Computed properties of Ga4AlN2P3 (R3m)

This crystal was derived from Ga4AlN2As3 (R3m; itself made from GaAs by substitution) by replacing As by P.

Method
The geometry is from r2SCAN (VASP, 520 eV cutoff) under symmetry constraints. Values from PBEsol (VASP) and the machine-learned potential PET-OMat-S follow a separate relaxation.

Computing times, on virtual CPUs of a shared Intel Xeon server
Method | k-points | One run
r2SCAN (VASP) | 9×9×9 | 4.7 min on 4 CPUs
PBEsol (VASP) | 9×9×9 | 3.1 min on 2 CPUs
PET-OMat-S | n/a | under 1 s on 1 CPU
One run is the wall time to compute the 10-atom cell from scratch, at fixed geometry with those k-points, plus any analysis of its bands, orbitals and charges, which differs between methods.

The formation energy's elemental references include orthorhombic P.

Properties
Property | r2SCAN | PBEsol | PET-OMat-S
Formation energy (eV/atom) | −0.445 | −0.360 | −0.339
Volume per atom (Å³) | 16.34 | 16.25 | 16.78
Bulk modulus (GPa) | n/a | n/a | 96

It has no band gap in r2SCAN.

Stability
At 0 K, PET-OMat-S finds no imaginary vibration in a supercell of 40 atoms.

Structure
data_Ga4AlN2P3
_symmetry_space_group_name_H-M 'R3m'
_symmetry_Int_Tables_number 160
_cell_length_a 3.578
_cell_length_b 3.578
_cell_length_c 44.229
_cell_angle_alpha 90
_cell_angle_beta 90
_cell_angle_gamma 120
loop_
_atom_site_label
_atom_site_fract_x
_atom_site_fract_y
_atom_site_fract_z
N1 0 0 0.4551
N2 0 0 0.845
Al1 0 0 0.1894
Ga1 0 0 0.0037
Ga2 0 0 0.4107
Ga3 0 0 0.8007
Ga4 0 0 0.5968
P1 0 0 0.0564
P2 0 0 0.2426
P3 0 0 0.6495

Al has 3 N at 2.12 and 1 P at 2.35 Å.